Monoclinic Ba2CaMgZn2Se6 from first principles

Ba2CaMgZn2Se6 was built from BaCaZnSe3 (Cmcm) by replacing 50% of the Ca by Mg in an ordered pattern.

The geometry is from r2SCAN (our DFT code, 500 eV cutoff) under symmetry constraints. Single-point runs followed with the hybrid HSE06 (VASP). Values from PBEsol (our DFT code) follow a separate relaxation.

Computing times, on virtual CPUs of a shared AMD EPYC server
Method | k-points | One run
r2SCAN (our DFT code) | 6×6×2 | 84 s on 1 CPU
PBEsol (our DFT code) | 6×6×2 | 52 s on 1 CPU
MVS (VASP) | 6×6×2 | not given
GLLB-SC (GPAW) | 6×6×2 | not given
HSE06 (VASP) | 3×3×1 | not given
DSH (VASP) | 3×3×1 | not given
One run is the wall time to compute the 12-atom cell from scratch, at fixed geometry with those k-points, plus any analysis of its bands, orbitals and charges, which differs between methods. One run of DSH (VASP) leaves out the run for its permittivity.

Property | Method and value
Band gap (eV) | r2SCAN gives 2.33, HSE06 gives 2.81, PBEsol gives 1.77
Formation energy (eV/atom) | r2SCAN gives −1.692, PBEsol gives −1.460
Volume per atom (Å³) | r2SCAN gives 26.54, PBEsol gives 25.44
Mean static permittivity | r2SCAN gives 13.0, PBEsol gives 13.7
Bulk modulus (GPa) | PBEsol gives 34
Harmonic-mean electron mass (m_e) | r2SCAN gives 0.424, PBEsol gives 0.404

In r2SCAN the gap is indirect; the valence edge is mainly Se p. GLLB-SC in the program GPAW disagrees on the band gap, giving 3.60 eV. r2SCAN+D4 in our DFT code has no result, as its dispersion term jumps near this geometry.

At 0 K, r2SCAN finds no imaginary vibration at the zone centre.

The crystal is monoclinic, C2/m (No. 12), with a = 14.104 Å, b = 4.189 Å, c = 10.786 Å, β = 91.6°. Its sites are Mg 2a (0, 0, 0); Ca 2c (0, 0, 1/2); Zn 4i (0.4664, 0, 0.2472); Se 4i (0.0673, 0, 0.2419), 4i (0.3634, 0, 0.4226), 4i (0.3734, 0, 0.0537); Ba 4i (3/4, 0, 0.2306). Ca has 6 Se at 2.95 to 2.97 Å; Mg has 6 Se at 2.75 to 2.82 Å.